Relaxed structures: Fe3Si

In Fe3Si, one Si atom in 8 was replaced by Al, Ge or As. All runs used one cell of 32 atoms, in which the atoms and the lattice relaxed.

Al substituting for Si in Fe3Si (Fm-3m), 1 in 8, spin-polarized, relaxed in PBEsol (VASP):
{"group": "Fm-3m", "cell": {"a": 11.096}, "sites": [["Al", "4a", 0, 0, 0], ["Fe", "8c", 0.25, 0.25, 0.25], ["Fe", "24e", 0, 0, 0.2489], ["Fe", "32f", 0.1246, 0.1246, 0.3754], ["Fe", "32f", 0.1271, 0.1271, 0.1271], ["Si", "4b", 0, 0, 0.5], ["Si", "24d", 0, 0.25, 0.25]]}

Ge substituting for Si in Fe3Si (Fm-3m), 1 in 8, spin-polarized, relaxed in PBEsol (VASP):
{"group": "Fm-3m", "cell": {"a": 11.092}, "sites": [["Fe", "8c", 0.25, 0.25, 0.25], ["Fe", "24e", 0, 0, 0.2506], ["Fe", "32f", 0.1248, 0.1248, 0.3752], ["Fe", "32f", 0.1265, 0.1265, 0.1265], ["Ge", "4a", 0, 0, 0], ["Si", "4b", 0, 0, 0.5], ["Si", "24d", 0, 0.25, 0.25]]}

As substituting for Si in Fe3Si (Fm-3m), 1 in 8, spin-polarized, relaxed in PBEsol (VASP):
{"group": "Fm-3m", "cell": {"a": 11.086}, "sites": [["As", "4a", 0, 0, 0], ["Fe", "8c", 0.25, 0.25, 0.25], ["Fe", "24e", 0, 0, 0.2526], ["Fe", "32f", 0.1251, 0.1251, 0.3749], ["Fe", "32f", 0.1255, 0.1255, 0.1255], ["Si", "4b", 0, 0, 0.5], ["Si", "24d", 0, 0.25, 0.25]]}
